Relaxed structures: Sb

Hydrostatic pressure was applied to Sb. The atoms and the lattice relaxed at each pressure.

Sb (R-3m), relaxed in PBE (VASP):
{"group": "R-3m", "cell": {"a": 4.379, "c": 11.476}, "sites": [["Sb", "6c", 0, 0, 0.2668]]}

Sb (R-3m), at 1.5 GPa, relaxed in PBE (VASP):
{"group": "R-3m", "cell": {"a": 4.348, "c": 11.19}, "sites": [["Sb", "6c", 0, 0, 0.2648]]}

Sb (R-3m), at 3 GPa, relaxed in PBE (VASP):
{"group": "R-3m", "cell": {"a": 4.318, "c": 10.988}, "sites": [["Sb", "6c", 0, 0, 0.2632]]}

Sb (R-3m), at 6 GPa, relaxed in PBE (VASP):
{"group": "R-3m", "cell": {"a": 4.27, "c": 10.67}, "sites": [["Sb", "6c", 0, 0, 0.2605]]}
